Trigonal Sn2Pb3Si3 from first principles

Sn2Pb3Si3 was modelled from Sn2Ge3Si3 (R3m; itself made from Ge by substitution) by replacing Ge by Pb.

The geometry is from PBEsol (VASP, 520 eV cutoff) under symmetry constraints.

Computing times, on virtual CPUs of a shared server
Method | k-points | One run
PBEsol (VASP) | 9×9×9 | 3 min on 6 CPUs
SCAN (VASP) | 9×9×9 | 16 min on 16 CPUs
One run is the wall time to compute the 8-atom cell from scratch, at fixed geometry with those k-points, plus any analysis of its bands, orbitals and charges, which differs between methods.

An atom moved by 1.1 Å as the cell relaxed, so its bonds may not be those that it was built with. The cell's proportions changed by 58% as it relaxed. A machine-learned potential finds that this structure, once disturbed, distorts and gains at least 65 meV per atom. The density of states is a broadened average over interpolated bands, and can be 20% or more from the value at the Fermi level itself.

The crystal is trigonal (R3m). Its primitive cell in POSCAR format:
Sn2Pb3Si3
1.0
-3.6643 0 0
1.8321 -3.1734 0
1.8321 1.0578 19.0166
Si Pb Sn
3 3 2
Direct
0.9804 0.9902 0.9706
0.6174 0.3087 0.9262
0.1404 0.5702 0.7106
0.0417 0.5208 0.5626
0.6134 0.8067 0.4201
0.0789 0.0394 0.1183
0.5259 0.263 0.7889
0.5018 0.7509 0.2527

In PBEsol it is unstable against its elements.

Method | Formation energy (eV/atom) | Volume per atom (Å³) | Density of states at E_F (states/eV per atom)
PBEsol | 0.262 | 27.64 | 0.42

It has no band gap in PBEsol, and the states at the Fermi level are mainly Pb p, Sn p and Si p. Local-orbital PBE in the program SIESTA disagrees on the volume per atom, giving 29.65 Å³. The machine-learned potential PET-OMat-S has no result, as it relaxes the crystal to another structure.